Tetragonal Bi3Se3O2 from first principles

The starting structure is a calculated one, made by putting other elements into a structure from the Materials Project or the Crystallography Open Database and relaxing it with the learned potential PET-OMat.

Method
VASP relaxed the cell in r2SCAN+D3(BJ), with PBE PAW potentials (O, Se, Bi_d), a 520 eV cutoff, Gaussian smearing of 0.02 eV. That geometry also served for the hybrid HSE06+D3(BJ) (VASP). A copy was also relaxed with rev-vdW-DF2 (VASP).

Computing times, on virtual CPUs of a shared Intel Xeon server
Method | k-points | One run
r2SCAN+D3(BJ) (VASP) | 6×6×6 | 3.6 min on 16 CPUs
rev-vdW-DF2 (VASP) | 6×6×6 | 3 min on 16 CPUs
HSE06+D3(BJ) (VASP) | 4×4×4 | 62 min on 16 CPUs
One run is the wall time to compute the 16-atom cell from scratch, at fixed geometry with those k-points, plus any analysis of its bands, orbitals and charges, which differs between methods.

Spin-orbit coupling is left out of the properties listed below, though the crystal holds Bi.

Structure
The crystal is tetragonal (I4/mmm). Its primitive cell in POSCAR format:
Bi3Se3O2
1.0
0 -4.0165 0
-4.0165 0 0
2.0082 -2.0082 -22.3803
O Se Bi
4 6 6
Direct
0.5856 0.9144 0.8289
0.4144 0.0856 0.1711
0.0856 0.4144 0.8289
0.9144 0.5856 0.1711
0.146 0.854 0.7079
0.854 0.146 0.2921
0.2825 0.7175 0.435
0.7175 0.2825 0.565
0.4739 0.5261 0.0522
0.5261 0.4739 0.9478
0.0578 0.9422 0.8844
0.9422 0.0578 0.1156
0.2049 0.7951 0.5902
0.7951 0.2049 0.4098
0.3868 0.6132 0.2265
0.6132 0.3868 0.7735

Stability
At 0 K, the machine-learned potential SevenNet-0+D3(BJ) finds a vibration that is very soft or unstable.

Properties
Property | r2SCAN+D3(BJ) | HSE06+D3(BJ) | rev-vdW-DF2
Band gap (eV) | 0.60 | 0.89 | 0.28
Formation energy (eV/atom) | −0.799 | n/a | −0.775
Volume per atom (Å³) | 22.57 | n/a | 22.98
Harmonic-mean electron mass (m_e) | 0.189 | n/a | n/a

In r2SCAN+D3(BJ) the gap is nearly direct; the valence edge is mainly Se p.